VMoGe4 (P4/mmm)

VMoGe4 was modelled from NbMoGe4 (P4/mmm; itself made from WMoSi4 by substitution) by replacing Nb by V.

How was it computed?
The geometry is from PBEsol (VASP, 500 eV cutoff) under symmetry constraints. Values from the machine-learned potential PET-OMAD-S follow a separate relaxation.

Computing times, on virtual CPUs of a shared Intel Xeon server
Method | k-points | One run
PBEsol (VASP) | 11×11×4 | 1.8 min on 1 CPU
LAK (VASP) | 11×11×4 | 2.9 min on 1 CPU
PET-OMAD-S | n/a | under 1 s on 1 CPU
One run is the wall time to compute the 6-atom cell from scratch, at fixed geometry with those k-points, plus any analysis of its bands, orbitals and charges, which differs between methods.

The thermal expansion is from quasi-harmonic theory to first order, for the perfect crystal. Against 85 measured crystals, PBEsol's mean coefficient was typically 8% off in insulators and 12% in metals, mostly too low, and one time in ten a quarter off or more. The phonons were computed in supercells, with k-meshes of their own and a smearing of 0.3 eV. The learned potential's expansion is only a rough guide: typically 10% off PBEsol's, and at times a third or more. A metal's electrons add a small part, which the learned potential leaves out. Against 17 measured crystals, PBEsol was typically 15% off along one axis, and one time in ten a third off or more. The c axis is each cell's own axis of highest symmetry.

Where are the atoms?
The crystal is tetragonal (P4/mmm). Its primitive cell in JSON:
{"lattice_angstrom": [[3.269, 0.0, 0.0], [0.0, 3.269, 0.0], [0.0, 0.0, 8.1817]], "species": ["Ge", "Ge", "Ge", "Ge", "V", "Mo"], "fractional": [[0.5, 0.5, 0.1653], [0.0, 0.0, 0.6582], [0.0, 0.0, 0.3418], [0.5, 0.5, 0.8347], [0.5, 0.5, 0.5], [0.0, 0.0, 0.0]]}

What does the calculation predict?
Property | Method and value
Formation energy (eV/atom) | PBEsol gives −0.232, PET-OMAD-S gives −0.229
Volume per atom (Å³) | PBEsol gives 14.57, PET-OMAD-S gives 14.54
Mean linear thermal expansion coefficient at 300 K (10⁻⁶/K) | PBEsol gives 9.99, PET-OMAD-S gives 10.87
Thermal expansion coefficient across the c axis at 300 K (10⁻⁶/K) | PBEsol gives 9.39, PET-OMAD-S gives 10.46

It has no band gap in PBEsol, and the states at the Fermi level are mainly V d and Mo d.

What is known of its stability?
At 0 K, PBEsol finds no imaginary vibration at the zone centre.